Relaxed structures: ErPt3

In ErPt3, every Er atom was replaced by Li, La or Hf. Each began in the structure of ErPt3, and the atoms and the lattice relaxed within its symmetry.

ErPt3 (Pm-3m), spin-polarized, relaxed in PBEsol (VASP):
{"group": "Pm-3m", "cell": {"a": 4.047}, "sites": [["Er", "1a", 0, 0, 0], ["Pt", "3c", 0, 0.5, 0.5]]}

ErPt3 (Pm-3m), spin-polarized, relaxed in r2SCAN (VASP):
{"group": "Pm-3m", "cell": {"a": 4.079}, "sites": [["Er", "1a", 0, 0, 0], ["Pt", "3c", 0, 0.5, 0.5]]}

ErPt3 (Pm-3m), spin-polarized, relaxed in OFR2 (VASP):
{"group": "Pm-3m", "cell": {"a": 4.055}, "sites": [["Er", "1a", 0, 0, 0], ["Pt", "3c", 0, 0.5, 0.5]]}

LiPt3 (Pm-3m), relaxed in PBEsol (VASP):
{"group": "Pm-3m", "cell": {"a": 3.827}, "sites": [["Li", "1a", 0, 0, 0], ["Pt", "3c", 0, 0.5, 0.5]]}

LiPt3 (Pm-3m), relaxed in r2SCAN (VASP):
{"group": "Pm-3m", "cell": {"a": 3.85}, "sites": [["Li", "1a", 0, 0, 0], ["Pt", "3c", 0, 0.5, 0.5]]}

LiPt3 (Pm-3m), relaxed in OFR2 (VASP):
{"group": "Pm-3m", "cell": {"a": 3.836}, "sites": [["Li", "1a", 0, 0, 0], ["Pt", "3c", 0, 0.5, 0.5]]}

LaPt3 (Pm-3m), relaxed in PBEsol (VASP):
{"group": "Pm-3m", "cell": {"a": 4.167}, "sites": [["La", "1a", 0, 0, 0], ["Pt", "3c", 0, 0.5, 0.5]]}

LaPt3 (Pm-3m), relaxed in OFR2 (VASP):
{"group": "Pm-3m", "cell": {"a": 4.182}, "sites": [["La", "1a", 0, 0, 0], ["Pt", "3c", 0, 0.5, 0.5]]}

HfPt3 (Pm-3m), relaxed in PBEsol (VASP):
{"group": "Pm-3m", "cell": {"a": 3.98}, "sites": [["Hf", "1a", 0, 0, 0], ["Pt", "3c", 0, 0.5, 0.5]]}

HfPt3 (Pm-3m), relaxed in OFR2 (VASP):
{"group": "Pm-3m", "cell": {"a": 3.986}, "sites": [["Hf", "1a", 0, 0, 0], ["Pt", "3c", 0, 0.5, 0.5]]}

LiPt3 (Pm-3m), held on the lattice of ErPt3, relaxed in PBEsol (VASP):
{"group": "Pm-3m", "cell": {"a": 4.047}, "sites": [["Li", "1a", 0, 0, 0], ["Pt", "3c", 0, 0.5, 0.5]]}

LiPt3 (Pm-3m), held on the lattice of ErPt3, relaxed in r2SCAN (VASP):
{"group": "Pm-3m", "cell": {"a": 4.08}, "sites": [["Li", "1a", 0, 0, 0], ["Pt", "3c", 0, 0.5, 0.5]]}

LiPt3 (Pm-3m), held on the lattice of ErPt3, relaxed in OFR2 (VASP):
{"group": "Pm-3m", "cell": {"a": 4.055}, "sites": [["Li", "1a", 0, 0, 0], ["Pt", "3c", 0, 0.5, 0.5]]}
